Relaxed structures: YGaI

Sheets with different numbers of (0001) layers were taken from layered YGaI, stacked as in the bulk. Each sheet stands free in vacuum, and its atoms and in-plane lattice relaxed.

YGaI (P-3m1), relaxed in rVV10 (our DFT code):
{"group": "P-3m1", "cell": {"a": 4.222, "c": 11.392}, "sites": [["Ga", "2d", "1/3", "2/3", 0.0321], ["I", "2d", "1/3", "2/3", 0.6461], ["Y", "2c", 0, 0, 0.1775]]}

YGaI (P-3m1), relaxed in optB88-vdW (SIESTA):
{"group": "P-3m1", "cell": {"a": 4.2, "c": 11.449}, "sites": [["Ga", "2d", "1/3", "2/3", 0.0329], ["I", "2d", "1/3", "2/3", 0.6489], ["Y", "2c", 0, 0, 0.176]]}

A sheet of YGaI (P-3m1), 1 layer, relaxed in r2SCAN+D3(BJ) (our DFT code):
6
Lattice="4.1592 0 0 -2.0796 3.602 0 0 0 21.0617" pbc="T T F"
I 0 2.401 6.514
Y 0 0 8.519
Ga 2.08 1.201 10.202
Ga 0 2.401 10.86
Y 0 0 12.543
I 2.08 1.201 14.548

A sheet of YGaI (P-3m1), 1 layer, relaxed in rVV10 (our DFT code):
6
Lattice="4.2194 0 0 -2.1097 3.6541 0 0 0 21.0617" pbc="T T F"
I 0 2.436 6.491
Y 0 0 8.506
Ga 2.11 1.218 10.161
Ga 0 2.436 10.901
Y 0 0 12.556
I 2.11 1.218 14.571

A sheet of YGaI (P-3m1), 1 layer, relaxed in optB88-vdW (SIESTA):
6
Lattice="4.195 0 0 -2.0975 3.633 0 0 0 21.0617" pbc="T T F"
I 0 2.422 6.503
Y 0 0 8.514
Ga 2.097 1.211 10.15
Ga 0 2.422 10.912
Y 0 0 12.548
I 2.097 1.211 14.559

A sheet of YGaI (P-3m1), 2 layers, relaxed in r2SCAN+D3(BJ) (our DFT code):
12
Lattice="4.1582 0 0 -2.0791 3.6011 0 0 0 32.4439" pbc="T T F"
I 0 2.401 6.472
Y 0 0 8.476
Ga 2.079 1.2 10.162
Ga 0 2.401 10.814
Y 0 0 12.498
I 2.079 1.2 14.495
I 0 2.401 17.949
Y 0 0 19.946
Ga 2.079 1.2 21.629
Ga 0 2.401 22.282
Y 0 0 23.967
I 2.079 1.2 25.972

A sheet of YGaI (P-3m1), 2 layers, relaxed in rVV10 (our DFT code):
12
Lattice="4.2205 0 0 -2.1103 3.6551 0 0 0 32.4439" pbc="T T F"
I 0 2.437 6.493
Y 0 0 8.508
Ga 2.11 1.218 10.163
Ga 0 2.437 10.899
Y 0 0 12.553
I 2.11 1.218 14.562
I 0 2.437 17.882
Y 0 0 19.89
Ga 2.11 1.218 21.545
Ga 0 2.437 22.281
Y 0 0 23.936
I 2.11 1.218 25.951

A sheet of YGaI (P-3m1), 2 layers, relaxed in optB88-vdW (SIESTA):
12
Lattice="4.1972 0 0 -2.0986 3.6349 0 0 0 32.4439" pbc="T T F"
I 0 2.423 6.465
Y 0 0 8.475
Ga 2.099 1.212 10.114
Ga 0 2.423 10.868
Y 0 0 12.508
I 2.099 1.212 14.514
I 0 2.423 17.93
Y 0 0 19.936
Ga 2.099 1.212 21.575
Ga 0 2.423 22.33
Y 0 0 23.968
I 2.099 1.212 25.979
